Relaxed structures: Ba2ZnWO6

In Ba2ZnWO6, a fraction x of the Ba atoms was replaced by Sr. Every composition used one cell of 10 atoms with 2 of these sites, and the atoms and the lattice relaxed.

Ba2ZnWO6 (Fm-3m), relaxed in WC (GPAW):
{"group": "Fm-3m", "cell": {"a": 8.096}, "sites": [["Ba", "8c", 0.25, 0.25, 0.25], ["O", "24e", 0, 0, 0.2382], ["W", "4a", 0, 0, 0], ["Zn", "4b", 0, 0, 0.5]]}

BaSrZnWO6 (F-43m), relaxed in PBEsol (VASP):
{"group": "F-43m", "cell": {"a": 8.016}, "sites": [["Ba", "4d", 0.25, 0.25, 0.75], ["O", "24f", 0, 0, 0.24], ["Sr", "4c", 0.25, 0.25, 0.25], ["W", "4a", 0, 0, 0], ["Zn", "4b", 0, 0, 0.5]]}

BaSrZnWO6 (F-43m), relaxed in WC (GPAW):
{"group": "F-43m", "cell": {"a": 8.014}, "sites": [["Ba", "4c", 0.25, 0.25, 0.25], ["O", "24f", 0, 0, 0.2397], ["Sr", "4d", 0.25, 0.25, 0.75], ["W", "4a", 0, 0, 0], ["Zn", "4b", 0, 0, 0.5]]}
